Trigonal AuCuSb2 from first principles

This crystal was built from AuCuSn2 (P-3m1; itself made from SnCu by substitution) by replacing Sn by Sb.

VASP relaxed the cell in PBEsol, with PBE PAW potentials (Cu, Sb, Au), a 500 eV cutoff, Gaussian smearing of 0.1 eV. That geometry also served for PBE+SOC (GPAW). A copy was also relaxed with the machine-learned potential PET-OMat-S.

Computing times, on virtual CPUs of a shared server
Method | k-points | One run
PBEsol (VASP) | 10×10×7 | not given
PBE+SOC (GPAW) | 10×10×7 | 5.2 min on 2 CPUs
PET-OMat-S | n/a | under 1 s on 1 CPU
One run is the wall time to compute the 4-atom cell from scratch, at fixed geometry with those k-points, plus any analysis of its bands, orbitals and charges, which differs between methods.

The density of states is a broadened average over interpolated bands, and can be 20% or more from the value at the Fermi level itself. The Fermi velocity is from interpolated bands, which at times puts it 10 to 20% too low.

The crystal is trigonal (P-3m1). Its primitive cell in POSCAR format:
AuCuSb2
1.0
2.1472 -3.719 0
2.1472 3.719 0
0 0 5.2467
Cu Sb Au
1 2 1
Direct
0 0 0
0.6667 0.3333 0.2277
0.3333 0.6667 0.7723
0 0 0.5

Property | PBEsol | PBE+SOC | PET-OMat-S
Formation energy (eV/atom) | −0.041 | n/a | −0.027
Volume per atom (Å³) | 20.95 | n/a | 22.07
Bulk modulus (GPa) | n/a | n/a | 77
Density of states at E_F (states/eV per atom) | 0.42 | 0.43 | n/a
Mean Fermi velocity (10⁵ m/s) | 8.1 | 7.4 | n/a

It has no band gap in PBEsol.

At 0 K, PET-OMat-S finds no imaginary vibration in a supercell of 32 atoms.